Magnetic moments of NaBaFeO3 (Cmce)

The starting structure is that of KBaFeO3 (Cmce), with K replaced by Na.

VASP relaxed the atoms and the lattice in PBE+U, with PBE PAW potentials (O, Na_pv, Fe_pv, Ba_sv_GW), a 520 eV cutoff, Gaussian smearing of 0.05 eV, U = 5.3 eV on Fe d and 4×4×2 k-points along the computed cell's own vectors. r2SCAN was run once at that geometry, with no U, from the same starting spins. The spins are collinear and spin–orbit coupling is left out, so no moment has an orbital part. An atom's moment is the part within a sphere round it, so the atoms' moments needn't add up to the cell's. In a test, such moments on V to Ni lay typically 0.2 to 0.4 μB from measured ordered moments. In a test, a search of spin orders like the one below ended with antiparallel spins for three in four known antiferromagnets, and with parallel ones for seven in eight ferromagnets.

Computing times, on virtual CPUs of a shared Intel Xeon server
Method | k-points | Work | Runs | Total CPU time
PBE+U (VASP) | 4×4×2 | 1 cell of 24 atoms, relaxed | 6 | 5 h
r2SCAN (VASP) | 4×4×2 | 1 cell of 24 atoms, fixed geometry | 1 | 91 min
A total includes any relaxation, mostly from another method's geometry, and further runs for band edges, spin states, other properties or references, whose cells and meshes can differ.

A machine-learned potential finds that the relaxed structure, once disturbed, distorts and gains about 13 meV per atom or more. The PBE+U formation energy is against the pure elements, each relaxed by the same method but with no U on Fe. It includes the fitted corrections of Wang et al. (2021) that the Materials Project uses: −0.687 eV for each O and −2.256 eV for each Fe. In a test on known compounds, such values lay typically 0.05 eV per atom from measured enthalpies, and over 0.18 in one case of ten. It doesn't show whether the crystal is stable against other compounds.

The crystal is orthorhombic (Cmce). Its 24-atom cell in POSCAR format:
NaBaFeO3
1.0
2.9245 -5.6607 0
2.9245 5.6607 0
0 0 12.8996
O Na Fe Ba
12 4 4 4
Direct
0.4828 0.0172 0.25
0.0172 0.4828 0.75
0.5172 0.9828 0.75
0.9828 0.5172 0.25
0.9223 0.0777 0.3863
0.0777 0.9223 0.6137
0.5777 0.4223 0.8863
0.1555 0.8445 0.0513
0.6555 0.3445 0.4487
0.3445 0.6555 0.5513
0.8445 0.1555 0.9487
0.4223 0.5777 0.1137
0.9513 0.0487 0.1108
0.0487 0.9513 0.8892
0.5487 0.4513 0.6108
0.4513 0.5487 0.3892
0.733 0.267 0.8376
0.233 0.767 0.6624
0.267 0.733 0.1624
0.767 0.233 0.3376
0.1416 0.8584 0.4149
0.3584 0.6416 0.9149
0.6416 0.3584 0.0851
0.8584 0.1416 0.5851

Spin moments in μB, in the same order of atoms:
PBE+U: 0.00 0.00 0.00 0.00 0.16 −0.16 0.16 −0.15 0.15 −0.15 0.15 −0.16 0.00 0.00 0.00 0.00 4.11 −4.11 −4.11 4.11 0.00 0.00 0.00 0.00
r2SCAN: 0.00 0.00 0.00 0.00 0.21 −0.21 0.21 −0.20 0.20 −0.20 0.20 −0.21 0.00 0.00 0.00 0.00 3.85 −3.85 −3.85 3.85 0.00 0.00 0.00 0.00

Property | Method and value
Net spin moment of the 24-atom cell | PBE+U gives 0.00 μB, r2SCAN gives 0.00 μB
Formation energy | PBE+U gives −2.163 eV/atom
Volume | PBE+U gives 17.80 Å³ per atom

In PBE+U the state given has antiparallel spins that cancel, and a gap at the computed k-points. Its spins started with sizes of 5 μB on Fe. The crystal was first relaxed from a start with parallel spins, and two other patterns of signs were then tried at that geometry. The lower lay 130 meV per atom of Fe below the first state, so it was relaxed in its turn and is the one given. The first had parallel spins, with a net moment of 20.00 μB for this cell. An order that wasn't tried may lie lower. The relaxation kept the symmetry of the atoms and their starting spins. Any distortions of under 0.02 Å were then averaged out.